Relaxed structures: AlSiS

In AlSiS, every S atom was replaced by Se or Te. Each began in the structure of AlSiS, and the atoms and the lattice relaxed within its symmetry.

AlSiS (R-3m), relaxed in rev-vdW-DF2 (Quantum ESPRESSO):
{"group": "R-3m", "cell": {"a": 3.714, "c": 32.555}, "sites": [["Al", "6c", 0, 0, 0.2547], ["S", "6c", 0, 0, 0.3819], ["Si", "6c", 0, 0, 0.1799]]}

AlSiS (R-3m), relaxed in optB88-vdW (VASP):
{"group": "R-3m", "cell": {"a": 3.722, "c": 32.556}, "sites": [["Al", "6c", 0, 0, 0.2547], ["S", "6c", 0, 0, 0.3821], ["Si", "6c", 0, 0, 0.1799]]}

AlSiSe (R-3m), relaxed in optB88-vdW (VASP):
{"group": "R-3m", "cell": {"a": 3.832, "c": 33.732}, "sites": [["Al", "6c", 0, 0, 0.251], ["Se", "6c", 0, 0, 0.3825], ["Si", "6c", 0, 0, 0.1787]]}

AlSiSe (R-3m), relaxed in LDA (SIESTA):
{"group": "R-3m", "cell": {"a": 3.789, "c": 33.326}, "sites": [["Al", "6c", 0, 0, 0.2515], ["Se", "6c", 0, 0, 0.3813], ["Si", "6c", 0, 0, 0.1788]]}

AlSiTe (R-3m), relaxed in optB88-vdW (VASP):
{"group": "R-3m", "cell": {"a": 4.025, "c": 35.442}, "sites": [["Al", "6c", 0, 0, 0.2461], ["Si", "6c", 0, 0, 0.1771], ["Te", "6c", 0, 0, 0.3836]]}

AlSiTe (R-3m), relaxed in LDA (SIESTA):
{"group": "R-3m", "cell": {"a": 3.973, "c": 34.859}, "sites": [["Al", "6c", 0, 0, 0.2467], ["Si", "6c", 0, 0, 0.1771], ["Te", "6c", 0, 0, 0.3823]]}

AlSiSe (R-3m), held on the lattice of AlSiS, relaxed in rev-vdW-DF2 (Quantum ESPRESSO):
{"group": "R-3m", "cell": {"a": 3.714, "c": 32.559}, "sites": [["Al", "6c", 0, 0, 0.2534], ["Se", "6c", 0, 0, 0.378], ["Si", "6c", 0, 0, 0.1795]]}

AlSiSe (R-3m), held on the lattice of AlSiS, relaxed in optB88-vdW (VASP):
{"group": "R-3m", "cell": {"a": 3.722, "c": 32.561}, "sites": [["Al", "6c", 0, 0, 0.2533], ["Se", "6c", 0, 0, 0.3782], ["Si", "6c", 0, 0, 0.1794]]}

AlSiSe (R-3m), held on the lattice of AlSiS, relaxed in r2SCAN+rVV10 (VASP):
{"group": "R-3m", "cell": {"a": 3.695, "c": 32.515}, "sites": [["Al", "6c", 0, 0, 0.2532], ["Se", "6c", 0, 0, 0.3788], ["Si", "6c", 0, 0, 0.1795]]}

AlSiSe (R-3m), held on the lattice of AlSiS, relaxed in LDA (SIESTA):
{"group": "R-3m", "cell": {"a": 3.676, "c": 32.148}, "sites": [["Al", "6c", 0, 0, 0.2538], ["Se", "6c", 0, 0, 0.377], ["Si", "6c", 0, 0, 0.1796]]}
